Relaxed structures: SnGe4S2Te3

In SnGe4S2Te3, every Ge atom was replaced by Hg or Pb. Each began in the structure of SnGe4S2Te3, and the atoms and the lattice relaxed within its symmetry.

SnGe4S2Te3 (Cm), relaxed in optB86b-vdW (VASP):
{"group": "Cm", "cell": {"a": 7.417, "b": 4.127, "c": 16.818, "beta": 97.61}, "sites": [["Ge", "2a", 0.0169, 0, 0.0203], ["Ge", "2a", 0.1068, 0.5, 0.8089], ["Ge", "2a", 0.1982, 0, 0.5982], ["Ge", "2a", 0.416, 0, 0.1906], ["S", "2a", 0.0524, 0, 0.2767], ["S", "2a", 0.1607, 0.5, 0.1033], ["Sn", "2a", 0.285, 0.5, 0.3735], ["Te", "2a", 0.2777, 0, 0.9128], ["Te", "2a", 0.3721, 0.5, 0.7023], ["Te", "2a", 0.4671, 0, 0.4925]]}

SnGe4S2Te3 (Cm), relaxed in r2SCAN-L (VASP) (doubtful: it relaxed to a cell whose proportions differ from the given one's by over 8%):
{"group": "Cm", "cell": {"a": 7.948, "b": 4.098, "c": 16.614, "beta": 95.03}, "sites": [["Ge", "2a", 0.0235, 0, 0.0228], ["Ge", "2a", 0.1163, 0.5, 0.8111], ["Ge", "2a", 0.214, 0, 0.601], ["Ge", "2a", 0.4266, 0, 0.194], ["S", "2a", 0.0428, 0, 0.2737], ["S", "2a", 0.1447, 0.5, 0.1002], ["Sn", "2a", 0.2999, 0.5, 0.3766], ["Te", "2a", 0.2635, 0, 0.9102], ["Te", "2a", 0.3616, 0.5, 0.6998], ["Te", "2a", 0.4602, 0, 0.4897]]}

SnHg4S2Te3 (Cm), unstable to distortion according to a learned potential, relaxed in r2SCAN (our DFT code):
{"group": "Cm", "cell": {"a": 7.913, "b": 4.186, "c": 17.498, "beta": 92.88}, "sites": [["Hg", "2a", 0.0426, 0.5, 0.1855], ["Hg", "2a", 0.0483, 0.5, 0.7893], ["Hg", "2a", 0.2706, 0, 0.3944], ["Hg", "2a", 0.3072, 0.5, 0.9806], ["S", "2a", 0.1349, 0, 0.7151], ["S", "2a", 0.4693, 0, 0.9218], ["Sn", "2a", 0.3677, 0.5, 0.617], ["Te", "2a", 0.0046, 0.5, 0.5163], ["Te", "2a", 0.2243, 0, 0.0981], ["Te", "2a", 0.4835, 0.5, 0.3028]]}

SnHg4S2Te3 (Cm), unstable to distortion according to a learned potential, relaxed in r2SCAN-L (VASP):
{"group": "Cm", "cell": {"a": 7.957, "b": 4.218, "c": 17.588, "beta": 92.97}, "sites": [["Hg", "2a", 0.0411, 0.5, 0.1859], ["Hg", "2a", 0.0504, 0.5, 0.7887], ["Hg", "2a", 0.2673, 0, 0.3963], ["Hg", "2a", 0.3038, 0.5, 0.9797], ["S", "2a", 0.1399, 0, 0.7137], ["S", "2a", 0.4684, 0, 0.9214], ["Sn", "2a", 0.3718, 0.5, 0.6176], ["Te", "2a", 0.0064, 0.5, 0.5169], ["Te", "2a", 0.2229, 0, 0.0976], ["Te", "2a", 0.4812, 0.5, 0.3032]]}

SnPb4S2Te3 (started in Cm), relaxed in optB86b-vdW (VASP):
{"group": "R3m", "cell": {"a": 4.416, "c": 54.057}, "sites": [["Pb", "3a", 0, 0, 0.0361], ["Pb", "3a", 0, 0, 0.2236], ["Pb", "3a", 0, 0, 0.4284], ["Pb", "3a", 0, 0, 0.6298], ["S", "3a", 0, 0, 0.125], ["S", "3a", 0, 0, 0.732], ["Sn", "3a", 0, 0, 0.8189], ["Te", "3a", 0, 0, 0.3328], ["Te", "3a", 0, 0, 0.5203], ["Te", "3a", 0, 0, 0.9266]]}

SnPb4S2Te3 (Cm), relaxed in r2SCAN (our DFT code):
{"group": "Cm", "cell": {"a": 7.832, "b": 4.454, "c": 18.178, "beta": 97.77}, "sites": [["Pb", "2a", 0.0026, 0, 0.0227], ["Pb", "2a", 0.0906, 0.5, 0.8054], ["Pb", "2a", 0.1904, 0, 0.5884], ["Pb", "2a", 0.4074, 0, 0.2012], ["S", "2a", 0.0619, 0, 0.2897], ["S", "2a", 0.1702, 0.5, 0.1095], ["Sn", "2a", 0.3102, 0.5, 0.3752], ["Te", "2a", 0.2778, 0, 0.9124], ["Te", "2a", 0.3727, 0.5, 0.6959], ["Te", "2a", 0.4691, 0, 0.4786]]}

SnPb4S2Te3 (Cm), relaxed in r2SCAN-L (VASP):
{"group": "Cm", "cell": {"a": 7.852, "b": 4.46, "c": 18.216, "beta": 97.67}, "sites": [["Pb", "2a", 0.0024, 0, 0.0234], ["Pb", "2a", 0.0905, 0.5, 0.8059], ["Pb", "2a", 0.1904, 0, 0.5885], ["Pb", "2a", 0.4064, 0, 0.2013], ["S", "2a", 0.0618, 0, 0.2888], ["S", "2a", 0.1703, 0.5, 0.1095], ["Sn", "2a", 0.3117, 0.5, 0.3749], ["Te", "2a", 0.2778, 0, 0.9126], ["Te", "2a", 0.3727, 0.5, 0.6958], ["Te", "2a", 0.469, 0, 0.4783]]}
